Relaxed structures from a DFT study of Nb on Ga's site in GaAs (F-43m)

They can include metastable forms and reference structures, such as a clean host or a free molecule. Learned potentials proposed many of the starting structures, and made any amorphous part.

A periodic cell (As64Ga63Nb, atomic moments summing to 1.4 μB), relaxed in r2SCAN:
128
Lattice="-11.336 0 11.336 0 11.336 11.336 -11.336 11.336 0" pbc="T T T"
Ga -2.849 2.848 -0.001
Ga -5.664 5.662 0.004
Ga -8.476 8.475 0.001
Ga -5.668 2.833 2.836
Ga 0.001 2.85 2.85
Ga -8.501 5.665 2.836
Ga -2.834 5.668 2.834
Ga -5.667 8.5 2.834
Ga -2.856 0 2.855
Ga -11.337 8.475 2.86
As -4.251 4.251 4.251
As -7.084 7.085 4.252
As -9.917 9.918 4.253
As -12.754 12.753 4.252
Ga -5.668 -0.001 5.668
Ga -8.501 2.832 5.668
Ga -2.835 2.833 5.667
Ga -11.333 5.662 5.671
Ga -5.668 5.667 5.668
Ga -0.003 5.662 5.665
Ga -14.168 8.5 5.673
Ga -8.502 8.501 5.668
Ga -2.834 8.501 5.668
Ga -11.336 11.335 5.667
Ga -5.667 11.332 5.668
Ga -8.503 14.168 5.67
As -7.085 4.251 7.085
As -9.919 7.084 7.085
As -4.252 7.085 7.084
As -12.752 9.92 7.086
As -7.086 9.918 7.085
As -15.589 12.752 7.083
As -9.92 12.752 7.085
As -12.755 15.585 7.083
Ga -8.481 0 8.48
Ga -5.668 2.833 8.5
Ga -14.168 5.668 8.504
Ga -8.502 5.668 8.502
Ga -2.836 5.665 8.5
Ga -16.999 8.5 8.504
Ga -11.336 8.501 8.502
Ga -5.669 8.501 8.502
Ga -0.001 8.476 8.476
Ga -14.171 11.336 8.5
Ga -8.502 11.335 8.502
Ga -11.337 14.169 8.5
Ga -5.67 14.168 8.504
Ga -8.503 16.998 8.502
As -9.918 4.252 9.917
As -12.751 7.085 9.92
As -7.086 7.084 9.919
As -15.586 9.92 9.92
As -9.919 9.919 9.919
As -4.254 9.919 9.916
As -18.419 12.753 9.917
As -12.754 12.753 9.918
As -7.086 12.752 9.92
As -15.588 15.585 9.917
As -9.92 15.584 9.919
As -12.754 18.416 9.917
Ga -8.486 2.849 11.335
Ga -11.336 5.665 11.336
Ga -5.671 5.663 11.332
Ga -14.17 8.501 11.336
Ga -8.502 8.501 11.335
Ga -2.859 8.476 11.334
Ga -17.005 11.335 11.335
Ga -11.336 11.336 11.336
Ga -5.667 11.335 11.336
Ga -14.171 14.169 11.334
Ga -8.501 14.169 11.337
Ga -11.336 17.002 11.336
Nb -11.332 22.641 11.339
As -12.754 4.252 12.754
As -15.586 7.084 12.753
As -9.921 7.085 12.751
As -18.418 9.918 12.755
As -12.753 9.919 12.753
As -7.086 9.92 12.752
As -21.216 12.791 12.791
As -15.586 12.752 12.752
As -9.918 12.753 12.754
As -4.253 12.754 12.754
As -18.414 15.594 12.755
As -12.752 15.584 12.752
As -7.084 15.585 12.755
As -15.602 18.405 12.755
As -9.918 18.416 12.755
As -12.805 21.199 12.805
Ga -8.504 5.669 14.168
Ga -11.336 8.501 14.17
Ga -5.674 8.5 14.168
Ga -19.818 11.341 14.19
Ga -14.17 11.335 14.17
Ga -8.501 11.336 14.171
Ga -17.002 14.168 14.168
Ga -11.335 14.169 14.171
Ga -14.17 16.998 14.169
As -12.753 7.084 15.587
As -15.586 9.918 15.587
As -9.92 9.92 15.586
As -18.41 12.757 15.598
As -12.752 12.752 15.587
As -7.083 12.752 15.589
As -21.252 15.594 15.594
As -15.588 15.585 15.588
As -9.917 15.585 15.588
As -18.422 18.418 15.586
As -12.756 18.404 15.602
As -15.598 21.248 15.598
Ga -8.504 8.5 16.998
Ga -11.336 11.335 17.005
Ga -14.169 14.168 17.002
Ga -17.004 17.003 17.004
As -12.755 9.919 18.419
As -15.597 12.757 18.411
As -9.918 12.754 18.42
As -18.42 15.585 18.42
As -12.755 15.593 18.415
As -21.252 18.405 18.406
As -15.586 18.418 18.422
As -18.41 21.248 18.41
Ga -14.189 11.341 19.819
Ga -11.338 14.184 19.823
As -12.788 12.787 21.22
As -21.202 21.198 21.203
As -15.593 15.593 21.253
As -18.405 18.404 21.252

A periodic cell (As64Ga63Nb, charge +1, atomic moments summing to 0.7 μB), relaxed in r2SCAN:
128
Lattice="-11.336 0 11.336 0 11.336 11.336 -11.336 11.336 0" pbc="T T T"
Ga -2.864 2.867 0.027
Ga -5.658 5.66 0.01
Ga -8.463 8.458 0.015
Ga -5.674 2.838 2.842
Ga -8.496 5.659 2.842
Ga -2.843 5.681 2.846
Ga -5.662 8.502 2.844
Ga -2.859 0.016 2.857
Ga -0.025 2.865 2.862
Ga -11.32 8.463 2.861
Ga -8.473 11.302 2.859
As -4.252 4.252 4.253
As -7.085 7.085 4.251
As -9.928 9.916 4.256
As -12.757 12.752 4.257
Ga -5.668 0.007 5.668
Ga -8.497 2.837 5.666
Ga -2.839 2.838 5.672
Ga -11.329 5.663 5.674
Ga -5.668 5.669 5.668
Ga -0.007 5.664 5.663
Ga -14.165 8.501 5.671
Ga -8.497 8.503 5.667
Ga -2.839 8.502 5.669
Ga -11.34 11.336 5.675
Ga -5.667 11.331 5.669
Ga -8.505 14.167 5.674
As -7.083 4.252 7.083
As -9.919 7.091 7.08
As -4.251 7.084 7.085
As -12.754 9.919 7.086
As -7.088 9.924 7.083
As -15.585 12.751 7.085
As -9.922 12.752 7.085
As -12.751 15.584 7.083
Ga -8.476 0.015 8.481
Ga -5.662 2.839 8.495
Ga -11.31 2.864 8.476
Ga -14.169 5.679 8.505
Ga -8.494 5.681 8.49
Ga -2.839 5.659 8.495
Ga -16.997 8.5 8.508
Ga -11.334 8.505 8.502
Ga -5.674 8.502 8.492
Ga -0.016 8.464 8.475
Ga -14.167 11.338 8.504
Ga -8.504 11.338 8.503
Ga -2.862 11.301 8.477
Ga -11.338 14.168 8.504
Ga -5.675 14.168 8.507
Ga -8.502 16.992 8.506
As -9.913 4.271 9.914
As -12.752 7.091 9.92
As -7.084 7.09 9.917
As -15.583 9.919 9.918
As -9.919 9.92 9.917
As -4.264 9.913 9.925
As -18.412 12.754 9.915
As -12.751 12.752 9.92
As -7.087 12.752 9.922
As -15.588 15.586 9.92
As -9.921 15.583 9.922
As -12.759 18.407 9.917
Nb -11.333 0.008 11.337
Ga -8.471 2.869 11.311
Ga -11.336 5.68 11.337
Ga -5.676 5.663 11.327
Ga -14.169 8.505 11.339
Ga -8.503 8.505 11.333
Ga -2.872 8.46 11.321
Ga -16.995 11.336 11.332
Ga -11.336 11.334 11.336
Ga -5.677 11.336 11.341
Ga -14.168 14.168 11.333
Ga -8.504 14.168 11.339
Ga -11.336 16.997 11.336
As -18.408 9.912 12.747
As -15.585 12.752 12.749
As -12.751 15.583 12.75
As -12.758 4.271 12.76
As -15.588 7.09 12.755
As -9.919 7.092 12.753
As -12.753 9.92 12.755
As -7.089 9.919 12.754
As -21.219 12.804 12.777
As -9.921 12.752 12.752
As -4.261 12.753 12.759
As -18.416 15.594 12.762
As -7.084 15.585 12.753
As -15.604 18.4 12.76
As -9.913 18.406 12.755
As -12.785 21.203 12.769
Ga -8.503 5.679 14.168
Ga -11.338 8.505 14.171
Ga -5.675 8.501 14.165
Ga -14.169 11.337 14.169
Ga -8.505 11.338 14.169
Ga -16.997 14.168 14.165
Ga -11.335 14.168 14.169
Ga -14.169 16.992 14.166
As -12.753 7.091 15.591
As -15.584 9.924 15.589
As -9.918 9.918 15.586
As -18.419 12.761 15.587
As -12.75 12.751 15.586
As -7.087 12.751 15.587
As -21.246 15.593 15.589
As -15.588 15.586 15.589
As -9.921 15.584 15.59
As -18.42 18.423 15.589
As -12.76 18.403 15.596
As -15.593 21.245 15.592
Ga -8.506 8.502 17.001
Ga -11.332 11.335 16.997
Ga -14.167 14.167 16.998
Ga -17.004 17.004 17.004
As -12.744 9.915 18.416
As -9.915 12.75 18.417
As -15.587 12.761 18.422
As -18.419 15.586 18.419
As -12.762 15.59 18.421
As -21.247 18.404 18.412
As -15.587 18.423 18.418
As -18.414 21.244 18.417
As -12.788 12.802 21.234
As -15.589 15.592 21.247
As -18.402 18.398 21.25
As -21.223 21.202 21.241

A periodic cell (As27Ga26Nb, charge +2), relaxed in HSE06:
54
Lattice="-8.502 0 8.502 0 8.502 8.502 -8.502 8.502 0" pbc="T T T"
Ga -5.62 5.629 0.046
Ga -2.862 2.869 0.062
Ga -5.669 2.854 2.838
Ga -2.844 5.673 2.843
Ga -2.883 0.074 2.882
Ga -0.056 2.871 2.863
Ga -8.463 5.629 2.883
Ga -5.64 8.48 2.861
As -4.25 4.255 4.252
As -7.087 7.096 4.262
As -9.912 9.921 4.274
Ga -5.619 0.074 5.619
Ga -8.448 2.866 5.644
Ga -0.047 5.628 5.616
Ga -2.858 8.475 5.645
Ga -2.834 2.851 5.663
Ga -11.323 5.684 5.683
Ga -5.661 5.672 5.656
Ga -8.499 8.502 5.684
Ga -5.684 11.332 5.683
As -7.087 4.278 7.086
As -9.915 7.093 7.089
As -4.268 7.096 7.085
As -12.726 9.921 7.088
As -7.088 9.921 7.088
As -9.91 12.743 7.091
Ga -5.635 2.873 8.438
Ga -2.885 5.626 8.448
Ga -8.502 5.688 8.502
Ga -11.319 8.503 8.504
Ga -5.685 8.503 8.5
Ga -8.502 11.323 8.502
Nb -8.48 16.876 8.523
As -9.916 4.279 9.918
As -12.739 7.096 9.919
As -7.088 7.093 9.915
As -15.616 9.942 9.879
As -9.916 9.921 9.916
As -4.277 9.922 9.916
As -12.764 12.745 9.933
As -7.094 12.746 9.913
As -10.003 15.546 9.982
Ga -5.681 5.684 11.321
Ga -8.505 8.503 11.319
Ga -11.322 11.331 11.32
As -9.918 7.096 12.739
As -7.091 9.922 12.73
As -15.57 12.745 12.741
As -12.749 9.954 12.757
As -9.937 12.742 12.769
As -12.752 15.575 12.753
As -15.516 15.546 15.509
As -12.738 12.742 15.572
As -9.864 9.906 15.654

A periodic cell (As27Ga26Nb, charge +1, net moment 1 μB), relaxed in HSE06:
54
Lattice="-8.502 0 8.502 0 8.502 8.502 -8.502 8.502 0" pbc="T T T"
Ga -2.839 2.852 0.037
Ga -5.618 5.626 0.025
Ga -5.668 2.842 2.84
Ga -2.84 5.682 2.846
Ga -2.868 0.048 2.866
Ga -0.033 2.864 2.852
Ga -8.484 5.635 2.866
As -7.091 7.097 4.246
As -4.251 4.257 4.252
As -9.913 9.923 4.261
Ga -5.636 0.047 5.638
Ga -0.022 5.639 5.637
Ga -2.835 2.842 5.662
Ga -8.474 2.856 5.656
Ga -11.325 5.674 5.678
Ga -5.664 5.682 5.654
Ga -8.501 8.504 5.674
Ga -2.84 8.503 5.663
Ga -5.675 11.335 5.68
As -7.083 4.278 7.076
As -9.916 7.092 7.087
As -4.258 7.097 7.082
As -12.739 9.924 7.087
As -7.087 9.919 7.087
As -9.918 12.746 7.088
Ga -5.657 2.862 8.462
Ga -2.88 5.634 8.473
Ga -8.502 5.679 8.502
Ga -11.329 8.504 8.501
Ga -5.676 8.504 8.502
Ga -8.502 11.33 8.501
Nb -8.487 16.886 8.515
As -9.922 4.278 9.926
As -12.746 7.095 9.92
As -7.088 7.092 9.917
As -9.917 9.92 9.916
As -4.265 9.925 9.918
As -15.609 9.977 9.89
As -12.77 12.742 9.923
As -7.086 12.746 9.917
As -10.003 15.524 9.977
Ga -5.679 5.676 11.326
Ga -14.162 8.503 11.341
Ga -8.503 8.504 11.329
Ga -11.329 11.335 11.322
As -7.09 9.923 12.744
As -15.578 12.745 12.747
As -9.914 7.097 12.756
As -12.751 9.943 12.754
As -9.928 12.741 12.763
As -12.752 15.58 12.755
As -15.502 15.519 15.53
As -9.885 9.955 15.629
As -12.73 12.734 15.583

A periodic cell (As27Ga26Nb, net moment 2 μB), relaxed in HSE06:
54
Lattice="-8.502 0 8.502 0 8.502 8.502 -8.502 8.502 0" pbc="T T T"
Ga -5.64 5.646 0.006
Ga -2.849 0.014 2.849
Ga -5.669 2.839 2.835
Ga -8.499 5.647 2.862
As -7.082 7.094 4.249
As -4.25 4.257 4.252
As -9.917 9.925 4.252
Ga -5.652 0.014 5.653
Ga -8.502 2.842 5.668
Ga -2.833 2.839 5.667
Ga -11.332 5.673 5.672
Ga -5.668 5.676 5.665
Ga -8.503 8.505 5.666
Ga -5.673 11.34 5.673
As -7.083 4.261 7.082
As -9.916 7.091 7.087
As -4.251 7.094 7.081
As -12.75 9.925 7.085
As -7.086 9.921 7.087
As -9.918 12.756 7.085
Ga -11.337 2.842 8.507
Ga -5.665 2.845 8.495
Ga -2.86 5.65 8.493
Ga -8.502 5.671 8.502
Ga -11.337 8.505 8.501
Ga -5.667 8.506 8.503
Ga -8.502 11.339 8.502
Nb -8.493 16.927 8.51
As -9.921 4.261 9.922
As -12.752 7.094 9.923
As -7.087 7.091 9.918
As -9.917 9.921 9.918
As -4.253 9.926 9.92
As -15.563 9.955 9.94
As -12.763 12.747 9.918
As -7.085 12.756 9.92
As -9.982 15.524 9.98
Ga -8.505 2.845 11.338
Ga -11.337 5.676 11.338
Ga -5.672 5.673 11.331
Ga -14.156 8.521 11.349
Ga -8.501 8.506 11.338
Ga -11.332 11.34 11.331
As -15.586 12.747 12.744
As -9.922 7.095 12.755
As -12.751 9.94 12.755
As -7.086 9.926 12.753
As -9.92 12.745 12.765
As -12.752 15.592 12.753
Ga -8.507 5.65 14.144
Ga -11.345 8.522 14.161
As -15.523 15.524 15.527
As -9.935 9.947 15.574
As -12.74 12.744 15.587

A periodic cell (As27Ga26Nb, charge -1, net moment 3 μB), relaxed in HSE06:
54
Lattice="-8.502 0 8.502 0 8.502 8.502 -8.502 8.502 0" pbc="T T T"
Ga -5.647 8.505 2.857
As -7.083 7.082 4.25
As -9.919 9.919 4.246
As -4.249 4.247 4.253
Ga -2.854 8.486 5.645
Ga -5.674 5.665 5.677
Ga -8.499 8.503 5.664
Ga -11.328 11.333 5.676
As -7.083 4.233 7.089
As -9.918 7.083 7.086
As -4.246 7.076 7.092
As -12.759 9.92 7.085
As -7.08 9.925 7.085
As -9.916 12.766 7.087
Nb -8.543 0.098 8.463
Ga -8.502 5.656 8.502
Ga -11.341 8.503 8.504
Ga -5.662 8.502 8.502
Ga -14.17 11.322 8.532
Ga -8.499 11.348 8.505
Ga -11.322 14.179 8.528
As -9.914 4.233 9.922
As -12.755 7.083 9.922
As -7.083 7.081 9.921
As -9.92 9.925 9.923
As -4.242 9.915 9.924
As -12.753 12.752 9.912
As -7.081 12.766 9.924
As -9.901 15.578 9.921
As -15.527 9.912 9.982
Ga -11.327 5.664 11.33
Ga -8.502 8.502 11.34
Ga -16.973 11.324 11.339
Ga -5.671 11.33 11.331
Ga -14.164 14.163 11.34
Ga -8.516 14.178 11.333
Ga -11.318 16.978 11.325
Ga -11.341 11.341 11.35
As -9.911 7.075 12.756
As -12.748 9.913 12.758
As -7.079 9.915 12.76
As -15.591 12.753 12.753
As -9.912 12.761 12.754
As -12.753 15.604 12.755
Ga -14.155 11.341 14.165
Ga -8.518 11.341 14.153
Ga -16.977 14.178 14.182
Ga -11.339 14.163 14.167
Ga -14.183 16.979 14.188
As -10.029 9.981 15.472
As -12.752 12.761 15.597
As -15.588 15.579 15.605
Ga -11.35 11.341 16.987
Ga -14.176 14.18 16.991

A periodic cell (As27Ga26Nb, charge -2, net moment 2 μB), relaxed in HSE06:
54
Lattice="-8.502 0 8.502 0 8.502 8.502 -8.502 8.502 0" pbc="T T T"
As -4.271 4.257 4.233
As -7.1 7.117 4.191
As -9.938 9.916 4.23
Ga -8.479 2.945 5.62
Ga -5.687 5.703 5.631
Ga -8.503 8.501 5.648
Ga -2.846 2.839 5.659
Ga -2.076 7.806 6.423
As -7.062 4.285 7.082
As -4.282 7.009 7.136
As -9.932 7.091 7.074
As -12.775 9.916 7.069
As -7.085 9.921 7.074
As -9.937 12.776 7.068
Ga -11.384 2.944 8.525
Ga -8.51 5.681 8.495
Ga -11.356 8.501 8.504
Ga -5.664 8.502 8.493
Ga -14.225 11.288 8.524
Ga -8.52 11.347 8.484
Ga -11.427 14.069 8.59
As -9.977 15.622 9.799
As -9.923 4.284 9.944
As -12.812 7.117 9.909
As -7.082 7.09 9.921
As -15.646 9.821 9.865
As -9.929 9.922 9.921
As -4.258 9.944 9.912
As -7.116 12.801 9.89
As -12.786 12.624 9.989
Ga -11.373 5.702 11.319
Ga -8.509 8.501 11.339
Ga -2.842 8.477 11.303
Ga -16.985 11.289 11.286
Ga -5.702 11.36 11.304
Ga -14.181 14.121 11.326
Ga -8.572 14.254 11.258
Ga -14.119 8.652 11.392
Ga -11.396 11.211 11.459
As -9.861 7.005 12.721
As -7.093 9.943 12.749
As -15.514 12.622 12.723
As -9.933 12.799 12.683
As -12.775 15.589 12.733
As -12.553 9.669 12.952
Ga -14.045 11.209 14.112
Ga -16.912 14.067 14.083
Ga -5.702 8.477 14.166
Ga -11.35 14.16 14.157
As -10.261 10.281 15.243
As -15.706 15.622 15.534
As -12.823 12.8 15.577
Nb -8.823 8.756 16.683
Ga -14.248 14.254 16.94

A periodic cell (As27Ga26Nb, charge -4), relaxed in HSE06:
54
Lattice="-8.502 0 8.502 0 8.502 8.502 -8.502 8.502 0" pbc="T T T"
Ga -2.362 2.326 0.433
As -7.154 7.148 4.117
As -4.297 4.286 4.208
As -9.949 9.946 4.21
Ga -2.86 2.863 5.645
Ga -5.744 5.74 5.569
Ga -8.526 8.51 5.633
Ga -8.049 2.308 6.157
Ga -2.262 7.918 6.238
As -7.029 4.328 7.078
As -4.334 6.983 7.112
As -9.948 7.072 7.057
As -12.794 9.945 7.061
As -7.087 9.926 7.063
As -9.943 12.8 7.065
Ga -8.511 5.678 8.494
Ga -11.369 8.51 8.483
Ga -5.682 8.492 8.496
Ga -8.524 11.35 8.482
Ga -14.184 11.387 8.57
Ga -11.373 14.164 8.603
As -15.817 9.969 9.693
As -9.933 15.782 9.737
As -12.885 7.147 9.853
As -7.071 7.057 9.934
As -9.939 9.926 9.922
As -7.15 12.858 9.857
As -9.928 4.33 9.975
As -4.332 9.879 10.011
As -12.698 12.682 10.017
Ga -14.291 8.731 11.216
Ga -8.44 2.886 11.323
Ga -11.435 5.739 11.265
Ga -8.508 8.49 11.326
Ga -5.741 11.404 11.268
Ga -8.702 14.237 11.25
Ga -11.37 16.91 11.35
Ga -14.138 14.126 11.371
Ga -11.318 11.283 11.521
As -9.887 6.976 12.674
As -6.989 9.871 12.678
As -12.699 9.708 12.806
As -9.712 12.626 12.847
As -15.489 12.679 12.81
As -12.677 15.463 12.829
Ga -16.902 14.159 14.141
Ga -14.153 16.903 14.143
Ga -13.986 11.279 14.189
Ga -11.29 13.94 14.212
As -10.567 10.473 14.921
As -15.768 15.779 15.582
As -12.655 12.624 15.793
Nb -9.162 9.129 16.348
Ga -14.254 14.232 16.81

A periodic cell (As27Ga26Nb, charge -3, net moment 1 μB), relaxed in HSE06:
54
Lattice="-8.502 0 8.502 0 8.502 8.502 -8.502 8.502 0" pbc="T T T"
Ga -2.905 2.872 0.123
As -4.273 4.265 4.221
As -7.122 7.111 4.155
As -9.93 9.925 4.231
Ga -5.71 5.705 5.605
Ga -8.501 8.491 5.643
Ga -2.839 2.854 5.658
Ga -8.301 2.61 5.838
Ga -2.167 7.845 6.354
As -7.032 4.28 7.09
As -4.298 6.963 7.142
As -9.929 7.077 7.075
As -12.766 9.93 7.069
As -7.082 9.909 7.08
As -9.924 12.787 7.074
Ga -8.502 5.662 8.491
Ga -11.356 8.504 8.501
Ga -5.66 8.48 8.496
Ga -8.512 11.345 8.493
Ga -14.183 11.329 8.558
Ga -11.363 14.114 8.623
As -9.874 15.712 9.73
As -15.736 9.883 9.76
As -12.849 7.127 9.88
As -7.062 7.05 9.93
As -9.917 9.91 9.931
As -7.111 12.812 9.885
As -9.934 4.293 9.954
As -4.276 9.893 9.967
As -12.709 12.642 10.023
Ga -11.398 5.725 11.3
Ga -8.483 8.48 11.333
Ga -14.218 8.679 11.294
Ga -16.968 11.319 11.298
Ga -5.698 11.355 11.29
Ga -8.629 14.213 11.256
Ga -11.29 16.928 11.3
Ga -14.13 14.117 11.355
Ga -11.336 11.226 11.512
As -9.866 6.998 12.707
As -6.998 9.877 12.706
As -15.51 12.662 12.757
As -9.779 12.661 12.812
As -12.688 15.532 12.77
As -12.643 9.672 12.873
Ga -14.046 11.224 14.129
Ga -16.892 14.131 14.133
Ga -11.287 14.046 14.18
Ga -14.156 16.919 14.174
As -10.53 10.399 15.093
As -12.831 12.789 15.636
As -15.801 15.787 15.573
Nb -9.041 9.033 16.501
Ga -14.328 14.307 16.881

A periodic cell (As27Ga26Nb, charge +2), relaxed in DD-RSH-CAM:
54
Lattice="-8.502 0 8.502 0 8.502 8.502 -8.502 8.502 0" pbc="T T T"
Ga -5.62 5.63 0.046
Ga -2.86 2.866 0.06
Ga -5.669 2.855 2.837
Ga -2.844 5.673 2.843
Ga -2.883 0.076 2.882
Ga -0.055 2.869 2.861
Ga -8.463 5.63 2.883
Ga -5.642 8.483 2.859
As -4.25 4.255 4.252
As -7.086 7.097 4.261
As -9.91 9.921 4.275
Ga -5.619 0.076 5.618
Ga -8.45 2.864 5.647
Ga -0.047 5.628 5.616
Ga -2.855 8.479 5.648
Ga -2.833 2.851 5.664
Ga -11.323 5.684 5.683
Ga -5.661 5.672 5.655
Ga -8.499 8.502 5.685
Ga -5.684 11.332 5.683
As -7.088 4.279 7.086
As -9.915 7.093 7.089
As -4.267 7.097 7.084
As -12.725 9.921 7.089
As -7.088 9.921 7.088
As -9.909 12.743 7.092
Ga -5.637 2.871 8.439
Ga -2.885 5.627 8.447
Ga -8.502 5.688 8.502
Ga -11.319 8.502 8.505
Ga -5.686 8.503 8.499
Ga -8.502 11.322 8.502
Nb -8.479 16.869 8.524
As -9.916 4.279 9.918
As -12.74 7.098 9.919
As -7.089 7.093 9.915
As -15.622 9.937 9.873
As -9.916 9.921 9.916
As -4.278 9.923 9.915
As -12.765 12.744 9.934
As -7.095 12.747 9.912
As -10.003 15.549 9.981
Ga -5.682 5.684 11.32
Ga -8.505 8.503 11.318
Ga -11.322 11.332 11.32
As -9.919 7.098 12.74
As -7.093 9.922 12.729
As -15.57 12.744 12.74
As -12.749 9.956 12.757
As -9.938 12.741 12.77
As -12.752 15.574 12.753
As -15.517 15.549 15.51
As -12.737 12.742 15.571
As -9.858 9.9 15.661

A periodic cell (As27Ga26Nb, charge +1, net moment 1 μB), relaxed in DD-RSH-CAM:
54
Lattice="-8.502 0 8.502 0 8.502 8.502 -8.502 8.502 0" pbc="T T T"
Ga -2.836 2.85 0.038
Ga -5.615 5.625 0.026
Ga -5.67 2.843 2.841
Ga -2.839 5.683 2.848
Ga -2.868 0.05 2.866
Ga -0.033 2.863 2.852
Ga -8.484 5.638 2.864
As -7.091 7.099 4.245
As -4.251 4.256 4.252
As -9.912 9.922 4.262
Ga -5.636 0.048 5.638
Ga -0.022 5.641 5.639
Ga -2.833 2.842 5.662
Ga -8.475 2.854 5.657
Ga -11.326 5.674 5.678
Ga -5.665 5.683 5.652
Ga -8.501 8.503 5.675
Ga -5.675 11.335 5.681
As -7.084 4.279 7.075
As -9.916 7.092 7.087
As -4.259 7.098 7.08
As -12.737 9.925 7.087
As -7.087 9.92 7.087
As -9.917 12.747 7.088
Ga -5.659 2.86 8.46
Ga -2.883 5.633 8.47
Ga -8.502 5.679 8.502
Ga -11.329 8.503 8.502
Ga -5.676 8.504 8.502
Ga -8.502 11.329 8.502
Nb -8.485 16.879 8.516
As -9.921 4.279 9.927
As -12.746 7.096 9.922
As -7.088 7.092 9.917
As -9.917 9.92 9.916
As -4.267 9.926 9.918
As -15.614 9.972 9.884
As -12.772 12.74 9.923
As -7.086 12.747 9.916
As -10.007 15.527 9.972
Ga -5.678 5.677 11.326
Ga -14.165 8.507 11.339
Ga -8.503 8.503 11.328
Ga -11.33 11.335 11.322
As -7.092 9.922 12.743
As -15.577 12.745 12.747
As -9.914 7.099 12.757
As -12.751 9.944 12.754
As -9.929 12.741 12.762
As -12.753 15.579 12.755
Ga -11.339 8.507 14.167
As -15.5 15.521 15.535
As -9.879 9.948 15.637
As -12.727 12.732 15.582

A periodic cell (As27Ga26Nb, net moment 2 μB), relaxed in DD-RSH-CAM:
54
Lattice="-8.502 0 8.502 0 8.502 8.502 -8.502 8.502 0" pbc="T T T"
Ga -5.639 5.647 0.007
Ga -2.849 0.016 2.848
Ga -5.669 2.84 2.835
Ga -8.499 5.647 2.862
As -7.082 7.095 4.248
As -4.25 4.257 4.252
As -9.917 9.926 4.252
Ga -5.653 0.016 5.653
Ga -8.501 2.841 5.67
Ga -2.833 2.839 5.667
Ga -11.332 5.673 5.672
Ga -5.668 5.677 5.665
Ga -8.502 8.505 5.666
Ga -5.673 11.34 5.673
As -7.083 4.262 7.081
As -9.916 7.091 7.087
As -4.251 7.095 7.08
As -12.749 9.926 7.085
As -7.086 9.921 7.087
As -9.917 12.756 7.085
Ga -11.334 2.84 8.507
Ga -5.666 2.844 8.494
Ga -2.861 5.65 8.492
Ga -8.502 5.671 8.502
Ga -11.337 8.505 8.501
Ga -5.667 8.505 8.503
Ga -8.502 11.339 8.502
Nb -8.493 16.921 8.51
As -9.921 4.262 9.922
As -12.753 7.095 9.923
As -7.087 7.091 9.918
As -9.917 9.921 9.918
As -4.254 9.927 9.919
As -15.569 9.951 9.934
As -12.764 12.746 9.918
As -7.086 12.757 9.919
As -9.981 15.526 9.978
Ga -8.506 2.844 11.337
Ga -11.337 5.677 11.338
Ga -5.672 5.674 11.331
Ga -14.158 8.523 11.347
Ga -8.501 8.505 11.338
Ga -11.332 11.34 11.331
As -15.586 12.747 12.743
As -9.922 7.096 12.756
As -12.751 9.941 12.755
As -7.086 9.927 12.753
As -9.921 12.744 12.766
As -12.752 15.592 12.753
Ga -8.508 5.65 14.144
Ga -11.344 8.524 14.163
As -15.524 15.526 15.528
As -9.929 9.942 15.58
As -12.739 12.743 15.587

A periodic cell (As27Ga26Nb, charge -1, net moment 3 μB), relaxed in DD-RSH-CAM:
54
Lattice="-8.502 0 8.502 0 8.502 8.502 -8.502 8.502 0" pbc="T T T"
Ga -5.644 8.503 2.86
As -9.918 9.92 4.248
As -4.249 4.25 4.253
As -7.081 7.082 4.25
Ga -2.858 8.482 5.641
Ga -5.674 5.662 5.678
Ga -8.498 8.502 5.664
Ga -11.331 11.335 5.674
As -7.083 4.232 7.09
As -9.916 7.086 7.089
As -4.247 7.075 7.091
As -12.757 9.92 7.085
As -7.083 9.924 7.087
As -9.917 12.765 7.085
Nb -8.549 0.101 8.459
Ga -8.502 5.656 8.502
Ga -11.341 8.502 8.506
Ga -5.662 8.502 8.501
Ga -14.167 11.324 8.532
Ga -8.499 11.35 8.505
Ga -11.324 14.176 8.527
As -9.913 4.232 9.922
As -12.754 7.082 9.924
As -7.085 7.084 9.918
As -9.917 9.924 9.92
As -4.243 9.916 9.923
As -12.753 12.752 9.918
As -7.08 12.765 9.926
As -9.903 15.576 9.925
As -15.526 9.911 9.983
Ga -11.327 5.662 11.329
Ga -8.503 8.502 11.34
Ga -16.973 11.325 11.342
Ga -11.338 11.337 11.348
Ga -5.669 11.331 11.334
Ga -14.167 14.166 11.338
Ga -8.514 14.175 11.337
Ga -11.321 16.981 11.329
As -9.912 7.074 12.755
As -12.748 9.919 12.757
As -7.08 9.916 12.759
As -15.584 12.752 12.754
As -9.918 12.761 12.753
As -12.752 15.597 12.755
Ga -8.516 11.345 14.149
Ga -14.157 11.337 14.168
Ga -16.977 14.176 14.179
Ga -11.336 14.165 14.171
Ga -14.179 16.982 14.184
As -10.036 9.988 15.465
As -12.753 12.762 15.591
As -15.584 15.577 15.603
Ga -11.354 11.344 16.988
Ga -14.172 14.177 16.993
